NbAu5 (Cmmm)

This crystal was modelled from NbNi5 (Cmmm) by replacing Ni by Au.

Method
Structure relaxed by r2SCAN in our DFT code. Relaxed separately: the hybrid HSE06 (our DFT code), PBEsol (our DFT code) and the machine-learned potential MACE-MPA-0.

Computing times, on virtual CPUs of a shared AMD EPYC server
Method | k-points | One run
r2SCAN (our DFT code) | 12×12×11 | 2.8 min on 1 CPU
PBEsol (our DFT code) | 12×12×11 | 92 s on 1 CPU
mBEEF (VASP) | 12×12×11 | not given
r2SCAN+rVV10 (our DFT code) | 12×12×11 | 66 s on 4 CPUs
HSE03 (our DFT code) | 10×10×9 | 42 s on 16 CPUs
HSE06 (our DFT code) | 10×10×9 | 41 s on 16 CPUs
MACE-MPA-0 | n/a | under 1 s on 1 CPU
One run is the wall time to compute the 6-atom cell from scratch, at fixed geometry with those k-points, plus any analysis of its bands, orbitals and charges, which differs between methods.

HSE06 tends to make a metal's bands too wide and its moments too large, so a GGA is often nearer to measurement. The density of states is a broadened average over interpolated bands, and can be 20% or more from the value at the Fermi level itself. A review of the runs doubts the density of states, as the average over energy may be far from the value at the Fermi level itself, and can even change the other way.

Structure
Orthorhombic, Cmmm (No. 65), with a = 4.391 Å, b = 12.006 Å, c = 4.016 Å
Au 2c (0, 1/2, 1/2), 4i (0, 0.3366, 0), 4j (0, 0.1637, 1/2)
Nb 2a (0, 0, 0)

Properties
Formation energy (eV/atom): r2SCAN gives 0.036, HSE06 gives 0.077, PBEsol gives 0.015, MACE-MPA-0 gives 0.023
Volume per atom (Å³): r2SCAN gives 17.64, HSE06 gives 17.55, PBEsol gives 17.14, MACE-MPA-0 gives 18.10
Bulk modulus (GPa): PBEsol gives 179, MACE-MPA-0 gives 144
Density of states at E_F (states/eV per atom): r2SCAN gives 0.79, HSE06 gives 0.62, PBEsol gives 0.87
Shear modulus (GPa): PBEsol gives 33, MACE-MPA-0 gives 29
Debye temperature from elasticity (K): PBEsol gives 180, MACE-MPA-0 gives 171
Highest phonon at Γ (cm⁻¹): r2SCAN gives 164, HSE06 gives 168, PBEsol gives 170, MACE-MPA-0 gives 146

It has no band gap in r2SCAN, and the states at the Fermi level are mainly Nb d and Au d. It has none in HSE03 or HSE06 either.

Stability
At 0 K, r2SCAN finds no imaginary vibration at the zone centre. In r2SCAN it is unstable against its elements.